Relaxed structures: Ti3Au5

In Ti3Au5, every Ti atom was replaced by Nb, Hf or Ta. Each began in the structure of Ti3Au5, and the atoms and the lattice relaxed within its symmetry.

Ti3Au5 (P4/mmm), spin-polarized, relaxed in BEEF-vdW (VASP):
{"group": "P4/mmm", "cell": {"a": 3.461, "c": 11.782}, "sites": [["Au", "1b", 0, 0, 0.5], ["Au", "2g", 0, 0, 0.2524], ["Au", "2h", 0.5, 0.5, 0.1208], ["Ti", "1a", 0, 0, 0], ["Ti", "2h", 0.5, 0.5, 0.3718]]}

Nb3Au5 (P4/mmm), unstable to distortion according to a learned potential, relaxed in PBEsol (VASP):
{"group": "P4/mmm", "cell": {"a": 3.476, "c": 11.381}, "sites": [["Au", "1b", 0, 0, 0.5], ["Au", "2g", 0, 0, 0.2495], ["Au", "2h", 0.5, 0.5, 0.1249], ["Nb", "1a", 0, 0, 0], ["Nb", "2h", 0.5, 0.5, 0.38]]}

Nb3Au5 (P4/mmm), unstable to distortion according to a learned potential, relaxed in BEEF-vdW (VASP):
{"group": "P4/mmm", "cell": {"a": 3.538, "c": 11.67}, "sites": [["Au", "1b", 0, 0, 0.5], ["Au", "2g", 0, 0, 0.2509], ["Au", "2h", 0.5, 0.5, 0.1247], ["Nb", "1a", 0, 0, 0], ["Nb", "2h", 0.5, 0.5, 0.3822]]}

Hf3Au5 (P4/mmm), relaxed in PBEsol (VASP):
{"group": "P4/mmm", "cell": {"a": 3.489, "c": 11.922}, "sites": [["Au", "1b", 0, 0, 0.5], ["Au", "2g", 0, 0, 0.2446], ["Au", "2h", 0.5, 0.5, 0.1211], ["Hf", "1a", 0, 0, 0], ["Hf", "2h", 0.5, 0.5, 0.3649]]}

Hf3Au5 (P4/mmm), relaxed in BEEF-vdW (VASP):
{"group": "P4/mmm", "cell": {"a": 3.547, "c": 12.235}, "sites": [["Au", "1b", 0, 0, 0.5], ["Au", "2g", 0, 0, 0.2462], ["Au", "2h", 0.5, 0.5, 0.1206], ["Hf", "1a", 0, 0, 0], ["Hf", "2h", 0.5, 0.5, 0.3656]]}

Ta3Au5 (P4/mmm), unstable to distortion according to a learned potential, relaxed in PBEsol (VASP):
{"group": "P4/mmm", "cell": {"a": 3.464, "c": 11.409}, "sites": [["Au", "1b", 0, 0, 0.5], ["Au", "2g", 0, 0, 0.2488], ["Au", "2h", 0.5, 0.5, 0.1246], ["Ta", "1a", 0, 0, 0], ["Ta", "2h", 0.5, 0.5, 0.3785]]}

Ta3Au5 (P4/mmm), unstable to distortion according to a learned potential, relaxed in BEEF-vdW (VASP):
{"group": "P4/mmm", "cell": {"a": 3.518, "c": 11.698}, "sites": [["Au", "1b", 0, 0, 0.5], ["Au", "2g", 0, 0, 0.2501], ["Au", "2h", 0.5, 0.5, 0.1243], ["Ta", "1a", 0, 0, 0], ["Ta", "2h", 0.5, 0.5, 0.3804]]}

Hf3Au5 (P4/mmm), held on the lattice of Ti3Au5, relaxed in r2SCAN (VASP):
{"group": "P4/mmm", "cell": {"a": 3.429, "c": 11.563}, "sites": [["Au", "1b", 0, 0, 0.5], ["Au", "2g", 0, 0, 0.2458], ["Au", "2h", 0.5, 0.5, 0.1219], ["Hf", "1a", 0, 0, 0], ["Hf", "2h", 0.5, 0.5, 0.3666]]}

Hf3Au5 (P4/mmm), held on the lattice of Ti3Au5, relaxed in PBEsol (VASP):
{"group": "P4/mmm", "cell": {"a": 3.392, "c": 11.463}, "sites": [["Au", "1b", 0, 0, 0.5], ["Au", "2g", 0, 0, 0.2453], ["Au", "2h", 0.5, 0.5, 0.1224], ["Hf", "1a", 0, 0, 0], ["Hf", "2h", 0.5, 0.5, 0.3671]]}

Hf3Au5 (P4/mmm), held on the lattice of Ti3Au5, relaxed in BEEF-vdW (VASP):
{"group": "P4/mmm", "cell": {"a": 3.461, "c": 11.783}, "sites": [["Au", "1b", 0, 0, 0.5], ["Au", "2g", 0, 0, 0.2461], ["Au", "2h", 0.5, 0.5, 0.1217], ["Hf", "1a", 0, 0, 0], ["Hf", "2h", 0.5, 0.5, 0.367]]}
